Tetragonal Ti3WCoAl5 from first principles

This crystal was built from Ti3TaCoAl5 (P4mm; itself made from TiAl by substitution) by replacing Ta by W.

Method
We optimised the atoms and lattice with plane-wave r2SCAN in VASP, keeping the symmetry. We then ran N12 (VASP) on the result. For comparison we relaxed it with the machine-learned potential PET-OMat-S.

Computing times, on virtual CPUs of a shared Intel Xeon server
Method | k-points | One run
r2SCAN (VASP) | 11×11×2 | not given
r2SCAN (GPAW) | 11×11×2 | 3.6 min on 8 CPUs
N12 (VASP) | 11×11×2 | not given
PET-OMat-S | n/a | under 1 s on 1 CPU
One run is the wall time to compute the 10-atom cell from scratch, at fixed geometry with those k-points, plus any analysis of its bands, orbitals and charges, which differs between methods.

The properties listed below are for a state with no moment on Co. N12 is a nonseparable gradient functional of the Minnesota family, fitted to molecules and solids. The density of states is a broadened average over interpolated bands, and can be 20% or more from the value at the Fermi level itself.

Structure
The crystal is tetragonal (P4mm). Its primitive cell in POSCAR format:
Ti3WCoAl5
1.0
2.7859 0 0
0 2.7859 0
0 0 19.1551
Al Ti Co W
5 3 1 1
Direct
0 0 0.0011
0 0 0.2121
0 0 0.425
0 0 0.5745
0 0 0.7869
0.5 0.5 0.3196
0.5 0.5 0.6803
0.5 0.5 0.8941
0.5 0.5 0.4999
0.5 0.5 0.1065

Properties
Property | r2SCAN | PET-OMat-S | N12
Formation energy (eV/atom) | −0.360 | −0.335 | n/a
Volume per atom (Å³) | 14.87 | 15.12 | n/a
Bulk modulus (GPa) | n/a | 133 | n/a
Density of states at E_F (states/eV per atom) | 0.67 | n/a | 0.77

It has no band gap in r2SCAN, and the states at the Fermi level are mainly Ti d and Co d. The force field EAM disagrees on the volume per atom, giving 16.66 Å³.

Stability
At 0 K, PET-OMat-S finds it unstable, with imaginary vibration in a supercell of 40 atoms (down to 75i cm⁻¹).